Relaxed structures: Pt3S2Se2Te2

One point defect at a time was put into Pt3S2Se2Te2: Se-on-Te antisite; Pt interstitial. The perfect cell has 27 atoms. Its lattice was held, and the atoms relaxed.

Pt3S2Se2Te2 (C2/m), relaxed in r2SCAN+D3(BJ):
{"group": "C2/m", "cell": {"a": 12.589, "b": 3.759, "c": 8.723, "beta": 101.82}, "sites": [["Pt", "2a", 0, 0, 0], ["Pt", "4i", 0.1555, 0.5, 0.3432], ["S", "4i", 0.1229, 0.5, 0.0641], ["Se", "4i", 0.2068, 0.5, 0.6375], ["Te", "4i", 0.0048, 0, 0.3101]]}

Pt3S2Se2Te2 (C2/m), relaxed in rVV10:
{"group": "C2/m", "cell": {"a": 12.682, "b": 3.841, "c": 8.898, "beta": 101.34}, "sites": [["Pt", "2a", 0, 0, 0], ["Pt", "4i", 0.1557, 0.5, 0.3419], ["S", "4i", 0.1242, 0.5, 0.0634], ["Se", "4i", 0.2043, 0.5, 0.6362], ["Te", "4i", 0.003, 0, 0.3092]]}

Pt3S2Se2Te2 (C2/m), relaxed in r2SCAN+rVV10:
{"group": "C2/m", "cell": {"a": 12.702, "b": 3.756, "c": 8.755, "beta": 102.36}, "sites": [["Pt", "2a", 0, 0, 0], ["Pt", "4i", 0.1554, 0.5, 0.3434], ["S", "4i", 0.1223, 0.5, 0.0646], ["Se", "4i", 0.2078, 0.5, 0.6374], ["Te", "4i", 0.0055, 0, 0.3095]]}

A neutral Se-on-Te antisite in Pt3S2Se2Te2 (C2/m), 27-atom cell, relaxed in r2SCAN+D3(BJ):
27
Lattice="6.2943 -5.6378 0.0397 -6.2943 -5.6378 -0.0397 1.8402 0 -8.5267" pbc="T T T"
S 3.267 -9.405 -8.001
S 3.277 -5.638 -7.968
S 3.267 -1.87 -8.001
Te 1.342 -7.532 -5.885
Te -4.904 -5.638 -5.947
Te 1.342 -3.743 -5.885
Pt 3.207 -9.395 -5.609
Pt 3.156 -5.638 -5.58
Pt 3.207 -1.881 -5.609
Se -1.38 -5.638 -5.477
Se 4.876 -7.49 -5.39
Se 4.876 -3.786 -5.39
Se -2.977 -7.508 -3.137
Se 3.207 -5.638 -3.062
Se -2.977 -3.768 -3.137
Pt -1.276 -5.638 -2.96
Pt -1.353 -9.42 -2.907
Pt -1.353 -1.856 -2.907
Te 0.517 -7.564 -2.641
Te 0.517 -3.711 -2.641
Se 6.604 -5.638 -2.532
S -1.415 -5.638 -0.574
S -1.459 -9.382 -0.532
S -1.459 -1.894 -0.532
Pt 0.001 -7.518 -0.002
Pt 6.265 -5.638 0.025
Pt 0.001 -3.758 -0.002

A neutral Se-on-Te antisite in Pt3S2Se2Te2 (C2/m), 27-atom cell, relaxed in rVV10:
27
Lattice="6.3408 -5.7611 0.0583 -6.3408 -5.7611 -0.0583 1.8299 0 -8.7083" pbc="T T T"
S 3.285 -9.611 -8.165
S 3.285 -1.911 -8.165
S 3.297 -5.761 -8.141
Te -4.989 -5.761 -6.088
Te 1.314 -7.691 -6.015
Te 1.314 -3.831 -6.015
Pt 3.211 -9.6 -5.727
Pt 3.175 -5.761 -5.708
Pt 3.211 -1.922 -5.727
Se -1.391 -5.761 -5.583
Se 4.928 -7.661 -5.49
Se 4.928 -3.861 -5.49
Se -3.043 -7.679 -3.217
Se -3.043 -3.844 -3.217
Se 3.208 -5.761 -3.138
Pt -1.367 -9.623 -2.971
Pt -1.31 -5.761 -3.013
Pt -1.367 -1.899 -2.971
Te 0.532 -7.72 -2.693
Te 0.532 -3.802 -2.693
Se 6.678 -5.761 -2.573
S -1.446 -5.761 -0.58
S -1.482 -9.59 -0.55
S -1.482 -1.932 -0.55
Pt 0.001 -7.683 -0.002
Pt 6.315 -5.761 0.044
Pt 0.001 -3.839 -0.002

A neutral Se-on-Te antisite in Pt3S2Se2Te2 (C2/m), 27-atom cell, relaxed in r2SCAN+rVV10:
27
Lattice="6.3508 -5.6343 0.0138 -6.3508 -5.6343 -0.0138 1.8921 0 -8.5483" pbc="T T T"
S 3.321 -9.398 -8.022
S 3.33 -5.634 -7.987
S 3.321 -1.87 -8.022
Te 1.387 -7.529 -5.902
Te -4.912 -5.634 -5.942
Te 1.387 -3.74 -5.902
Pt 3.259 -9.389 -5.631
Pt 3.202 -5.634 -5.598
Pt 3.259 -1.88 -5.631
Se -1.382 -5.634 -5.482
Se 4.927 -7.482 -5.415
Se 4.927 -3.786 -5.415
Se -2.977 -7.5 -3.132
Se 3.26 -5.634 -3.078
Se -2.977 -3.769 -3.132
Pt -1.272 -5.634 -2.964
Pt -1.354 -9.414 -2.906
Pt -1.354 -1.855 -2.906
Te 0.523 -7.562 -2.647
Se 6.662 -5.634 -2.558
Te 0.523 -3.707 -2.647
S -1.414 -5.634 -0.577
S -1.46 -9.375 -0.531
S -1.46 -1.894 -0.531
Pt 0.002 -7.513 -0.003
Pt 6.322 -5.634 -0.001
Pt 0.002 -3.755 -0.003

A neutral Pt interstitial in Pt3S2Se2Te2 (C2/m), 27-atom cell, relaxed in r2SCAN+D3(BJ):
28
Lattice="6.2943 -5.6378 0.0397 -6.2943 -5.6378 -0.0397 1.8402 0 -8.5267" pbc="T T T"
Pt 1.53 -7.45 -8.498
Pt 7.825 -5.636 -8.458
S 2.875 -9.362 -7.97
S 3.051 -5.618 -8.016
S 3.051 -1.83 -8.016
Te 1.23 -3.724 -5.868
Te 1.204 -7.467 -5.803
Te 7.498 -5.618 -5.763
Pt 3.099 -9.362 -5.675
Se -1.425 -5.649 -5.581
Pt 3.086 -5.601 -5.644
Pt 3.086 -1.847 -5.644
Se 4.87 -7.436 -5.541
Se 4.813 -3.724 -5.459
Se -2.815 -3.724 -3.313
Se -3.045 -7.448 -3.191
Se 3.249 -5.637 -3.151
Pt -1.413 -9.362 -2.96
Pt -1.284 -5.636 -3.045
Pt -1.284 -1.812 -3.045
Te 0.533 -3.724 -2.674
Te 0.469 -11.164 -2.542
Te 0.469 -7.559 -2.542
Pt 2.331 -9.362 -1.235
S -1.63 -5.533 -0.67
S -1.63 -1.915 -0.67
S -1.721 -9.362 -0.588
Pt -0.185 -3.724 -0.04

A neutral Pt interstitial in Pt3S2Se2Te2 (C2/m), 27-atom cell, relaxed in rVV10:
28
Lattice="6.3408 -5.7611 0.0583 -6.3408 -5.7611 -0.0583 1.8299 0 -8.7083" pbc="T T T"
Pt 1.509 -7.608 -8.678
Pt 7.849 -5.764 -8.62
S 3.068 -5.741 -8.186
S 3.068 -1.869 -8.186
S 2.877 -9.566 -8.127
Te 1.203 -3.805 -6.011
Te 1.165 -7.629 -5.942
Te 7.506 -5.742 -5.884
Pt 3.099 -9.566 -5.795
Pt 3.094 -5.725 -5.771
Pt 3.094 -1.885 -5.771
Se -1.426 -5.774 -5.702
Se 4.915 -7.598 -5.644
Se 4.859 -3.805 -5.553
Se -2.846 -3.805 -3.398
Se -3.105 -7.608 -3.282
Se 3.236 -5.764 -3.223
Pt -1.295 -5.759 -3.111
Pt -1.295 -1.851 -3.111
Pt -1.444 -9.566 -3.017
Te 0.559 -3.805 -2.731
Te 0.478 -11.407 -2.587
Te 0.478 -7.725 -2.587
Pt 2.39 -9.566 -1.218
S -1.659 -5.641 -0.69
S -1.659 -1.969 -0.69
S -1.763 -9.566 -0.597
Pt -0.177 -3.805 -0.045

A neutral Pt interstitial in Pt3S2Se2Te2 (C2/m), 27-atom cell, relaxed in r2SCAN+rVV10:
28
Lattice="6.3508 -5.6343 0.0138 -6.3508 -5.6343 -0.0138 1.8921 0 -8.5483" pbc="T T T"
Pt 1.59 -7.448 -8.523
Pt 7.941 -5.63 -8.509
S 2.942 -9.356 -8
S 3.107 -5.614 -8.038
S 3.107 -1.829 -8.038
Te 1.274 -3.721 -5.89
Te 1.254 -7.466 -5.821
Te 7.605 -5.611 -5.807
Pt 3.151 -9.356 -5.694
Pt 3.135 -5.597 -5.663
Pt 3.135 -1.846 -5.663
Se 4.916 -7.434 -5.563
Se -1.434 -5.643 -5.577
Se 4.863 -3.721 -5.49
Se -2.835 -3.721 -3.296
Se -3.048 -7.448 -3.184
Se 3.303 -5.63 -3.17
Pt -1.407 -9.356 -2.964
Pt -1.291 -5.633 -3.041
Pt -1.291 -1.81 -3.041
Te 0.526 -3.721 -2.668
Te 0.478 -11.16 -2.549
Te 0.478 -7.551 -2.549
Pt 2.343 -9.356 -1.254
S -1.632 -5.536 -0.665
S -1.632 -1.907 -0.665
S -1.713 -9.356 -0.591
Pt -0.187 -3.721 -0.039
